Relaxed structures: Ag3Sb

The amount of Mg in Ag3Sb was varied, by putting it in place of one Ag atom (site 3 of 3) in cells of 32, 16 and 8 atoms. In each cell the atoms and the lattice relaxed.

Ag3Sb (Pmm2), relaxed in r2SCAN (VASP):
{"group": "Pmm2", "cell": {"a": 3.284, "b": 4.692, "c": 5.12}, "sites": [["Ag", "1b", 0, 0.5, 0.3534], ["Ag", "1c", 0.5, 0, 0.4959], ["Ag", "1d", 0.5, 0.5, 0.828], ["Sb", "1a", 0, 0, 0.0027]]}

Ag3Sb (Pmm2), relaxed in PBEsol (VASP):
{"group": "Pmm2", "cell": {"a": 3.204, "b": 4.685, "c": 5.025}, "sites": [["Ag", "1b", 0, 0.5, 0.3507], ["Ag", "1c", 0.5, 0, 0.4967], ["Ag", "1d", 0.5, 0.5, 0.8322], ["Sb", "1a", 0, 0, 0.0004]]}

Ag3Sb (Pmm2), relaxed in revTPSS (VASP):
{"group": "Pmm2", "cell": {"a": 3.177, "b": 4.701, "c": 5.037}, "sites": [["Ag", "1b", 0, 0.5, 0.3495], ["Ag", "1c", 0.5, 0, 0.4971], ["Ag", "1d", 0.5, 0.5, 0.8334], ["Sb", "1a", 0, 0, 0.0001]]}

Mg substituting for Ag (site 3 of 3) in Ag3Sb (Pmm2), 4.17% Mg, relaxed in r2SCAN (VASP) (doubtful: the cells may differ in a second way, such as a distortion that only some of them made, so their differences needn't come from the stated change):
{"group": "Imm2", "cell": {"a": 9.138, "b": 13.284, "c": 10.552}, "sites": [["Ag", "2a", 0, 0, 0.2894], ["Ag", "2a", 0, 0, 0.739], ["Ag", "2b", 0, 0.5, 0.2396], ["Ag", "4c", 0.2415, 0, 0.1167], ["Ag", "4c", 0.2498, 0.5, 0.0719], ["Ag", "4d", 0, 0.2327, 0.2519], ["Ag", "4d", 0, 0.2617, 0.7534], ["Ag", "8e", 0.2469, 0.3752, 0.8402], ["Ag", "8e", 0.2487, 0.365, 0.2961], ["Ag", "8e", 0.249, 0.283, 0.5863], ["Mg", "2b", 0, 0.5, 0.7653], ["Sb", "4d", 0, 0.1141, 0.9737], ["Sb", "4d", 0, 0.1378, 0.519], ["Sb", "4d", 0, 0.3625, 0.0188], ["Sb", "4d", 0, 0.3854, 0.4728]]}

Mg substituting for Ag (site 3 of 3) in Ag3Sb (Pmm2), 4.17% Mg, relaxed in PBEsol (VASP):
{"group": "Imm2", "cell": {"a": 9.362, "b": 12.753, "c": 10.161}, "sites": [["Ag", "2a", 0, 0, 0.2534], ["Ag", "2a", 0, 0, 0.7492], ["Ag", "2b", 0, 0.5, 0.2493], ["Ag", "4c", 0.249, 0.5, 0.5889], ["Ag", "4c", 0.2498, 0.5, 0.0824], ["Ag", "4d", 0, 0.2471, 0.2511], ["Ag", "4d", 0, 0.2512, 0.7523], ["Ag", "8e", 0.2489, 0.2553, 0.586], ["Ag", "8e", 0.2493, 0.1251, 0.8213], ["Ag", "8e", 0.2496, 0.3762, 0.8275], ["Mg", "2b", 0, 0.5, 0.7511], ["Sb", "4d", 0, 0.1229, 0.9958], ["Sb", "4d", 0, 0.1261, 0.5022], ["Sb", "4d", 0, 0.372, 0.0052], ["Sb", "4d", 0, 0.3749, 0.491]]}

Mg substituting for Ag (site 3 of 3) in Ag3Sb (Pmm2), 8.33% Mg, relaxed in r2SCAN (VASP):
{"group": "Fmm2", "cell": {"a": 9.419, "b": 12.93, "c": 10.435}, "sites": [["Ag", "4a", 0, 0, 0.8737], ["Ag", "8b", 0.25, 0.25, 0.0344], ["Ag", "8c", 0, 0.2467, 0.873], ["Ag", "8d", 0.2497, 0, 0.5346], ["Ag", "16e", 0.2481, 0.1229, 0.3014], ["Mg", "4a", 0, 0, 0.378], ["Sb", "8c", 0, 0.1256, 0.1288], ["Sb", "8c", 0, 0.1256, 0.6307]]}

Mg substituting for Ag (site 3 of 3) in Ag3Sb (Pmm2), 8.33% Mg, relaxed in PBEsol (VASP):
{"group": "Fmm2", "cell": {"a": 9.351, "b": 12.751, "c": 10.225}, "sites": [["Ag", "4a", 0, 0, 0.8745], ["Ag", "8b", 0.25, 0.25, 0.0374], ["Ag", "8c", 0, 0.249, 0.8729], ["Ag", "8d", 0.2493, 0, 0.5386], ["Ag", "16e", 0.2485, 0.1237, 0.3008], ["Mg", "4a", 0, 0, 0.3758], ["Sb", "8c", 0, 0.1254, 0.6309], ["Sb", "8c", 0, 0.1263, 0.1235]]}

Mg substituting for Ag (site 3 of 3) in Ag3Sb (Pmm2), 16.7% Mg, relaxed in r2SCAN (VASP):
8
Lattice="-3.2064 4.6985 0 -3.2064 -4.6985 0 3.2064 0 5.3116" pbc="T T T"
Sb -3.224 0 0.077
Sb 0.018 0 0.077
Ag -3.206 -2.349 1.88
Ag -3.206 2.349 1.88
Ag -1.603 0 2.608
Mg 1.603 0 2.714
Ag -1.603 -2.336 4.306
Ag -1.603 2.336 4.306

Mg substituting for Ag (site 3 of 3) in Ag3Sb (Pmm2), 16.7% Mg, relaxed in PBEsol (VASP):
8
Lattice="-3.1598 4.6567 0 -3.1598 -4.6567 0 3.1598 0 5.2301" pbc="T T T"
Sb -3.166 0 0.052
Sb 0.006 0 0.052
Ag -3.16 -2.328 1.841
Ag -3.16 2.328 1.841
Ag -1.58 0 2.578
Mg 1.58 0 2.657
Ag -1.58 -2.308 4.275
Ag -1.58 2.308 4.275

Mg substituting for Ag (site 3 of 3) in Ag3Sb (Pmm2), 16.7% Mg, relaxed in revTPSS (VASP):
8
Lattice="-3.147 4.7045 0 -3.147 -4.7045 0 3.147 0 5.1883" pbc="T T T"
Sb -3.15 0 0.041
Sb 0.003 0 0.041
Ag -3.147 -2.352 1.811
Ag -3.147 2.352 1.811
Ag -1.574 0 2.568
Mg 1.574 0 2.629
Ag -1.574 -2.328 4.266
Ag -1.574 2.328 4.266
